Relaxed structures: GeSi13

In GeSi13, one Si atom in 26 (site 2 of 13) was replaced by B or In. All runs used one cell of 28 atoms, in which the atoms and the lattice relaxed.

GeSi13 (P1), relaxed in PBEsol (VASP):
28
Lattice="5.5583 3.6928 0.0011 -2.229 7.3885 0.0001 0.0073 -4.0282 11.4919" pbc="T T T"
Si 3.328 3.02 0.374
Si 2.213 6.714 0.374
Si 1.118 2.353 0.812
Si 0.004 6.047 0.812
Si 1.149 0.347 2.046
Si 0.035 4.041 2.046
Ge 4.45 3.359 2.465
Ge 3.335 7.054 2.465
Si 3.324 5.035 3.734
Si 2.209 8.729 3.734
Si 2.221 0.67 4.115
Si 1.106 4.364 4.115
Si 1.104 2.348 5.336
Si -0.01 6.043 5.336
Si 0.002 -2.015 5.768
Si -1.112 1.68 5.768
Si 4.446 3.357 6.991
Si 3.331 7.051 6.991
Si 2.22 2.685 7.383
Si 1.106 6.38 7.383
Si 2.223 0.671 8.607
Si 1.108 4.365 8.607
Si 0.004 0.001 9.036
Si -1.111 3.695 9.036
Si 0.005 -2.014 10.259
Si -1.109 1.68 10.259
Si 3.34 1.008 10.651
Si 2.225 4.702 10.651

GeSi13 (started in P1), relaxed in LDA (CP2K):
{"group": "Cm", "cell": {"a": 12.664, "b": 3.825, "c": 11.45, "beta": 95.74}, "sites": [["Ge", "2a", 0.4287, 0.5, 0.2144], ["Si", "2a", 0.0356, 0.5, 0.8927], ["Si", "2a", 0.0714, 0, 0.7862], ["Si", "2a", 0.1097, 0, 0.1781], ["Si", "2a", 0.1433, 0.5, 0.0707], ["Si", "2a", 0.1779, 0.5, 0.4643], ["Si", "2a", 0.214, 0, 0.3579], ["Si", "2a", 0.2495, 0, 0.749], ["Si", "2a", 0.2853, 0.5, 0.6424], ["Si", "2a", 0.3207, 0.5, 0.0328], ["Si", "2a", 0.3569, 0, 0.927], ["Si", "2a", 0.3923, 0, 0.3245], ["Si", "2a", 0.4641, 0.5, 0.6081], ["Si", "2a", 0.5, 0, 0.5017]]}

B substituting for Si (site 2 of 13) in GeSi13 (P1), 1 in 26, relaxed in PBEsol (VASP):
28
Lattice="5.501 3.6399 -0.0164 -2.1999 7.2734 -0.0113 -0.016 -3.9902 11.4125" pbc="T T T"
Si 2.186 6.621 0.339
Si 3.308 2.97 0.4
Si -0.018 5.963 0.737
Si 1.103 2.29 0.769
Si 1.132 0.331 2.048
Si 0.017 3.978 1.989
Ge 3.276 6.945 2.43
Ge 4.403 3.293 2.511
Si 3.29 4.983 3.771
Si 2.19 8.565 3.802
Si 2.156 0.629 4.133
Si 1.081 4.298 4.064
Si 1.015 2.314 5.322
Si -0.022 5.91 5.368
Si 4.274 5.457 5.859
Si 3.32 8.713 5.87
Si 4.403 3.301 6.883
B 3.285 6.936 6.918
Si 2.204 2.645 7.325
Si 1.355 6.335 7.252
Si 2.233 0.604 8.494
Si 1.04 4.332 8.475
Si -1.208 3.604 8.693
Si 0.013 -0.032 8.936
Si 0.005 -2.052 10.123
Si -1.12 1.683 10.08
Si 2.182 4.616 10.512
Si 3.299 0.964 10.555

B substituting for Si (site 2 of 13) in GeSi13 (P1), 1 in 26, relaxed in LDA (CP2K):
28
Lattice="5.4562 3.6095 -0.0168 -2.18 7.2095 -0.0105 -0.0182 -3.9548 11.3131" pbc="T T T"
Si 2.169 6.563 0.341
Si 3.28 2.945 0.399
Si -0.016 5.911 0.733
Si 1.094 2.271 0.764
Si 1.119 0.328 2.03
Si 0.014 3.943 1.974
Ge 3.253 6.885 2.41
Ge 4.368 3.266 2.487
Si 3.264 4.94 3.733
Si 2.174 8.492 3.763
Si 1.075 4.261 4.028
Si 2.14 0.626 4.094
Si 1.006 2.294 5.275
Si -0.021 5.859 5.32
Si 4.24 5.41 5.804
Si 3.294 8.64 5.815
Si 4.365 3.273 6.823
B 3.258 6.877 6.857
Si 1.344 6.28 7.189
Si 2.186 2.623 7.261
Si 2.212 0.6 8.422
Si 1.03 4.294 8.404
Si -1.2 3.573 8.619
Si 0.011 -0.031 8.859
Si 0.003 -2.033 10.035
Si -1.112 1.668 9.995
Si 2.163 4.576 10.424
Si 3.271 0.958 10.464

In substituting for Si (site 2 of 13) in GeSi13 (P1), 1 in 26, relaxed in PBEsol (VASP):
28
Lattice="5.6081 3.7019 -0.0163 -2.2247 7.3701 -0.0002 -0.0335 -4.0308 11.6503" pbc="T T T"
Si 3.34 3.028 0.309
Si 2.249 6.702 0.375
Si 1.135 2.382 0.841
Si 0.043 6.015 0.87
Si 1.163 0.359 2.063
Si 0.066 4.032 2.131
Ge 4.486 3.379 2.376
Ge 3.4 7.043 2.472
Si 3.361 4.998 3.732
Si 2.245 8.755 3.682
Si 2.281 0.685 4.124
Si 1.132 4.36 4.201
Si 1.151 2.319 5.388
Si -0.015 6.061 5.388
Si -0.03 -1.894 5.702
Si -1.04 1.569 5.727
Si 4.452 3.353 7.091
In 3.336 7.04 7.107
Si 2.206 2.677 7.472
Si 0.938 6.316 7.517
Si 2.167 0.679 8.731
Si 1.086 4.328 8.753
Si -0.047 0.01 9.186
Si -1.083 3.667 9.338
Si -0.024 -1.998 10.447
Si -1.141 1.642 10.494
Si 3.335 1.02 10.76
Si 2.23 4.682 10.787

In substituting for Si (site 2 of 13) in GeSi13 (P1), 1 in 26, relaxed in LDA (CP2K):
28
Lattice="5.5598 3.6702 -0.0158 -2.2058 7.3073 -0.0002 -0.0325 -3.9963 11.5495" pbc="T T T"
Si 3.313 3.002 0.313
Si 2.23 6.646 0.375
Si 1.125 2.361 0.835
Si 0.042 5.964 0.862
Si 1.15 0.354 2.046
Si 0.061 3.997 2.111
Ge 4.446 3.348 2.36
Ge 3.37 6.983 2.451
Si 2.227 8.68 3.647
Si 3.334 4.957 3.695
Si 2.262 0.68 4.088
Si 1.123 4.323 4.161
Si 1.142 2.3 5.34
Si -0.014 6.009 5.341
Si -0.028 -1.878 5.649
Si -1.031 1.557 5.674
Si 4.415 3.325 7.028
In 3.307 6.98 7.046
Si 2.188 2.654 7.408
Si 0.928 6.261 7.452
Si 2.15 0.673 8.658
Si 1.077 4.291 8.679
Si -0.046 0.009 9.106
Si -1.073 3.636 9.258
Si -0.024 -1.981 10.357
Si -1.131 1.629 10.402
Si 3.306 1.01 10.671
Si 2.211 4.643 10.697
